Relaxed structures: CaO2

Biaxial strain was applied to CaO2 in the (001) plane. Positive strain is tensile. The atoms and the rest of the lattice relaxed, so that the only stress is the imposed one.

CaO2 (Pna21), relaxed in vdW-DF-cx (VASP):
{"group": "Pna2_1", "cell": {"a": 7.013, "b": 3.571, "c": 5.886}, "sites": [["Ca", "4a", 0.1262, 0.1531, 0.0005], ["O", "4a", 0.0804, 0.3518, 0.3915], ["O", "4a", 0.1661, 0.1586, 0.5954]]}

CaO2 (Pna21), relaxed in r2SCAN+D3(BJ)-ATM (our DFT code):
{"group": "Pna2_1", "cell": {"a": 7.014, "b": 3.57, "c": 5.889}, "sites": [["Ca", "4a", 0.1265, 0.1539, 0], ["O", "4a", 0.0808, 0.3495, 0.3927], ["O", "4a", 0.165, 0.1597, 0.5947]]}

CaO2 (Pna21), relaxed in BLYP (SIESTA):
{"group": "Pna2_1", "cell": {"a": 7.234, "b": 3.671, "c": 6.03}, "sites": [["Ca", "4a", 0.1255, 0.1527, 0.0002], ["O", "4a", 0.0798, 0.3512, 0.393], ["O", "4a", 0.1692, 0.1546, 0.5942]]}

CaO2 (Pna21), -1% biaxial strain in the (001) plane, relaxed in r2SCAN (our DFT code):
{"group": "Pna2_1", "cell": {"a": 6.966, "b": 3.545, "c": 5.964}, "sites": [["Ca", "4a", 0.1258, 0.1572, 0.9994], ["O", "4a", 0.0829, 0.3465, 0.3922], ["O", "4a", 0.1645, 0.1615, 0.5957]]}

CaO2 (Pna21), -1% biaxial strain in the (001) plane, relaxed in PBEsol (our DFT code):
{"group": "Pna2_1", "cell": {"a": 6.929, "b": 3.532, "c": 5.919}, "sites": [["Ca", "4a", 0.1254, 0.1568, 0.9996], ["O", "4a", 0.0834, 0.3477, 0.3925], ["O", "4a", 0.1655, 0.1605, 0.5953]]}

CaO2 (Pna21), -1% biaxial strain in the (001) plane, relaxed in vdW-DF-cx (VASP):
{"group": "Pna2_1", "cell": {"a": 6.943, "b": 3.535, "c": 5.942}, "sites": [["Ca", "4a", 0.1255, 0.1569, 0.0001], ["O", "4a", 0.0824, 0.3491, 0.3905], ["O", "4a", 0.1655, 0.1608, 0.5968]]}

CaO2 (Pna21), -1% biaxial strain in the (001) plane, relaxed in r2SCAN+D3(BJ)-ATM (our DFT code):
{"group": "Pna2_1", "cell": {"a": 6.944, "b": 3.534, "c": 5.945}, "sites": [["Ca", "4a", 0.1259, 0.1578, 0.9995], ["O", "4a", 0.0829, 0.3466, 0.3917], ["O", "4a", 0.1643, 0.1621, 0.5962]]}

CaO2 (Pna21), -1% biaxial strain in the (001) plane, relaxed in BLYP (SIESTA):
{"group": "Pna2_1", "cell": {"a": 7.162, "b": 3.634, "c": 6.085}, "sites": [["Ca", "4a", 0.125, 0.1551, 0], ["O", "4a", 0.0813, 0.35, 0.3922], ["O", "4a", 0.1683, 0.1561, 0.5952]]}

CaO2 (Pna21), -2% biaxial strain in the (001) plane, relaxed in r2SCAN (our DFT code):
{"group": "Pna2_1", "cell": {"a": 6.895, "b": 3.509, "c": 6.022}, "sites": [["Ca", "4a", 0.1252, 0.1616, 0.9991], ["O", "4a", 0.085, 0.3434, 0.3912], ["O", "4a", 0.1637, 0.1643, 0.597]]}

CaO2 (Pna21), -2% biaxial strain in the (001) plane, relaxed in PBEsol (our DFT code):
{"group": "Pna2_1", "cell": {"a": 6.859, "b": 3.497, "c": 5.975}, "sites": [["Ca", "4a", 0.1247, 0.1608, 0.9993], ["O", "4a", 0.0853, 0.3449, 0.3915], ["O", "4a", 0.1647, 0.163, 0.5966]]}

CaO2 (Pna21), -2% biaxial strain in the (001) plane, relaxed in vdW-DF-cx (VASP):
{"group": "Pna2_1", "cell": {"a": 6.873, "b": 3.499, "c": 5.998}, "sites": [["Ca", "4a", 0.1249, 0.1611, 0.9998], ["O", "4a", 0.0845, 0.3461, 0.3895], ["O", "4a", 0.1646, 0.1636, 0.5981]]}

CaO2 (Pna21), -2% biaxial strain in the (001) plane, relaxed in r2SCAN+D3(BJ)-ATM (our DFT code):
{"group": "Pna2_1", "cell": {"a": 6.873, "b": 3.498, "c": 6.003}, "sites": [["Ca", "4a", 0.1252, 0.1624, 0.9992], ["O", "4a", 0.0851, 0.3432, 0.3907], ["O", "4a", 0.1634, 0.165, 0.5975]]}

CaO2 (Pna21), -2% biaxial strain in the (001) plane, relaxed in BLYP (SIESTA):
{"group": "Pna2_1", "cell": {"a": 7.089, "b": 3.597, "c": 6.146}, "sites": [["Ca", "4a", 0.1246, 0.158, 0.9999], ["O", "4a", 0.0829, 0.3483, 0.3914], ["O", "4a", 0.1673, 0.1582, 0.5962]]}

CaO2 (Pna21), -3% biaxial strain in the (001) plane, relaxed in r2SCAN (our DFT code):
{"group": "Pna2_1", "cell": {"a": 6.825, "b": 3.473, "c": 6.083}, "sites": [["Ca", "4a", 0.1246, 0.1666, 0.9989], ["O", "4a", 0.0872, 0.3398, 0.3902], ["O", "4a", 0.1625, 0.1677, 0.5983]]}

CaO2 (Pna21), -3% biaxial strain in the (001) plane, relaxed in PBEsol (our DFT code):
{"group": "Pna2_1", "cell": {"a": 6.789, "b": 3.461, "c": 6.033}, "sites": [["Ca", "4a", 0.1242, 0.1653, 0.9992], ["O", "4a", 0.0873, 0.3417, 0.3905], ["O", "4a", 0.1636, 0.166, 0.5977]]}

CaO2 (Pna21), -3% biaxial strain in the (001) plane, relaxed in vdW-DF-cx (VASP):
{"group": "Pna2_1", "cell": {"a": 6.802, "b": 3.463, "c": 6.057}, "sites": [["Ca", "4a", 0.1243, 0.1659, 0.9996], ["O", "4a", 0.0867, 0.3426, 0.3884], ["O", "4a", 0.1635, 0.1668, 0.5994]]}

CaO2 (Pna21), -3% biaxial strain in the (001) plane, relaxed in r2SCAN+D3(BJ)-ATM (our DFT code):
{"group": "Pna2_1", "cell": {"a": 6.803, "b": 3.463, "c": 6.064}, "sites": [["Ca", "4a", 0.1246, 0.1676, 0.9989], ["O", "4a", 0.0873, 0.3395, 0.3896], ["O", "4a", 0.1622, 0.1685, 0.5988]]}

CaO2 (Pna21), -3% biaxial strain in the (001) plane, relaxed in BLYP (SIESTA):
{"group": "Pna2_1", "cell": {"a": 7.017, "b": 3.561, "c": 6.209}, "sites": [["Ca", "4a", 0.124, 0.1614, 0.9997], ["O", "4a", 0.0848, 0.3462, 0.3905], ["O", "4a", 0.1663, 0.1606, 0.5971]]}

CaO2 (Pna21), -3% biaxial strain in the (001) plane, other dimensions held, relaxed in r2SCAN (our DFT code):
{"group": "Pna2_1", "cell": {"a": 6.825, "b": 3.473, "c": 5.908}, "sites": [["Ca", "4a", 0.1256, 0.163, 0.9996], ["O", "4a", 0.0843, 0.3445, 0.3892], ["O", "4a", 0.163, 0.1661, 0.5985]]}

CaO2 (Pna21), -3% biaxial strain in the (001) plane, other dimensions held, relaxed in PBEsol (our DFT code):
{"group": "Pna2_1", "cell": {"a": 6.789, "b": 3.461, "c": 5.865}, "sites": [["Ca", "4a", 0.1251, 0.1622, 0.9998], ["O", "4a", 0.0846, 0.3461, 0.3895], ["O", "4a", 0.164, 0.1648, 0.5981]]}

CaO2 (Pna21), -3% biaxial strain in the (001) plane, other dimensions held, relaxed in vdW-DF-cx (VASP):
{"group": "Pna2_1", "cell": {"a": 6.802, "b": 3.463, "c": 5.887}, "sites": [["Ca", "4a", 0.1253, 0.1622, 0.0002], ["O", "4a", 0.0837, 0.3474, 0.3876], ["O", "4a", 0.164, 0.1651, 0.5996]]}

CaO2 (Pna21), -3% biaxial strain in the (001) plane, other dimensions held, relaxed in r2SCAN+D3(BJ)-ATM (our DFT code):
{"group": "Pna2_1", "cell": {"a": 6.803, "b": 3.463, "c": 5.889}, "sites": [["Ca", "4a", 0.1257, 0.1637, 0.9997], ["O", "4a", 0.0843, 0.3444, 0.3887], ["O", "4a", 0.1628, 0.1667, 0.599]]}

CaO2 (Pna21), -3% biaxial strain in the (001) plane, other dimensions held, relaxed in BLYP (SIESTA):
{"group": "Pna2_1", "cell": {"a": 7.017, "b": 3.561, "c": 6.029}, "sites": [["Ca", "4a", 0.1249, 0.1589, 0.0004], ["O", "4a", 0.0822, 0.3501, 0.3895], ["O", "4a", 0.1668, 0.1596, 0.5975]]}
